Relaxed structures: WMo2S6

In a sheet of WMo2S6, every Mo atom was replaced by Re or Pt. Each began in the structure of WMo2S6, and the atoms and the in-plane lattice relaxed within its symmetry.

A sheet of WRe2S6, unstable to distortion according to a learned potential, relaxed in PBEsol (Quantum ESPRESSO):
9
Lattice="-5.3339 0 0 2.667 -4.6193 0 0 0 16.1069" pbc="T T F"
S 0.88 -4.604 6.446
S -1.787 -3.095 6.446
S -4.427 -1.54 6.446
Re 1.778 -3.08 8.053
W -0.889 -1.54 8.053
Re -3.556 0 8.053
S 0.88 -4.604 9.661
S -1.787 -3.095 9.661
S -4.427 -1.54 9.661

A sheet of WPt2S6, unstable to distortion according to a learned potential, relaxed in PBEsol (Quantum ESPRESSO):
9
Lattice="-5.7865 0 0 2.8932 -5.0113 0 0 0 16.1025" pbc="T T F"
S -1.885 -3.265 6.573
S 0.876 -1.67 6.573
S -1.885 -0.076 6.573
Pt 1.929 -3.341 8.051
W -0.964 -1.67 8.051
Pt -3.858 0 8.051
S -1.885 -3.265 9.529
S 0.876 -1.67 9.529
S -1.885 -0.076 9.529
